Relaxed structures: GeSiO4

Films of GeSiO4 with (110) faces were cut to different thicknesses. Each has the bulk's composition, and bare surfaces. Indices refer to the conventional cell of the ordered crystal (C2221). On the tetragonal axes of the simpler crystal in which Si and Ge aren't told apart, (110) is of the type {100}. The in-plane lattice was held at the bulk's, and all atoms relaxed.

The (110) surface of GeSiO4 (C2221), 14.9 Å film, relaxed in r2SCAN (VASP):
36
Lattice="4.9773 0 0 0 6.943 0 0 0 26.3567" pbc="T T F"
O 3.082 0.887 6.226
O 0.575 0.339 7.314
Si 3.972 0.181 7.442
Ge 1.903 1.444 7.457
O 1.24 3.021 7.72
O 3.682 5.56 7.767
O 3.143 0.954 8.658
Si 0.795 3.413 9.262
O 4.183 3.569 9.445
Ge 3.289 5.06 9.403
O 1.579 4.793 9.619
O 1.243 2.171 10.175
O 3.829 5.904 10.804
O 3.404 1.384 11.801
Ge 1.693 1.658 11.766
Si 4.163 6.906 12.013
O 0.79 0.207 12.08
O 1.315 2.886 12.911
O 3.673 6.357 13.445
Si 0.824 3.435 14.344
O 4.198 3.678 14.276
O 1.584 4.856 14.556
Ge 3.294 5.129 14.591
O 1.159 2.433 15.553
O 3.745 5.642 16.181
O 3.409 1.321 16.738
O 0.804 0.097 16.912
Ge 1.699 1.588 16.953
Si 4.192 6.885 17.095
O 1.845 4.425 17.698
O 1.306 2.089 18.59
O 3.748 6.493 18.637
Si 1.015 3.653 18.914
Ge 3.085 4.916 18.899
O 4.412 3.811 19.043
O 1.905 4.358 20.131

The (110) surface of GeSiO4 (C2221), 14.9 Å film, relaxed in PBEsol (Quantum ESPRESSO):
36
Lattice="4.994 0 0 0 6.9953 0 0 0 26.3567" pbc="T T F"
O 3.091 0.903 6.263
O 0.581 0.334 7.354
Si 3.983 0.19 7.48
Ge 1.909 1.449 7.505
O 1.26 3.048 7.717
O 3.7 5.603 7.778
O 3.149 0.947 8.711
Si 0.808 3.44 9.265
Ge 3.31 5.095 9.417
O 4.204 3.594 9.45
O 1.595 4.819 9.646
O 1.232 2.161 10.157
O 3.85 5.924 10.836
O 3.398 1.395 11.79
Ge 1.681 1.673 11.765
Si 4.159 6.968 12.026
O 0.777 0.224 12.107
O 1.338 2.948 12.879
O 3.666 6.446 13.478
O 4.228 3.721 14.249
Si 0.845 3.47 14.33
O 1.606 4.893 14.567
Ge 3.323 5.171 14.592
O 1.154 2.427 15.52
O 3.772 5.658 16.2
O 3.409 1.321 16.71
O 0.801 0.097 16.907
Ge 1.694 1.597 16.94
Si 4.196 6.938 17.092
O 1.855 4.445 17.646
O 1.305 2.106 18.579
O 3.745 6.546 18.64
Si 1.021 3.687 18.877
Ge 3.096 4.947 18.851
O 4.423 3.831 19.003
O 1.913 4.401 20.094
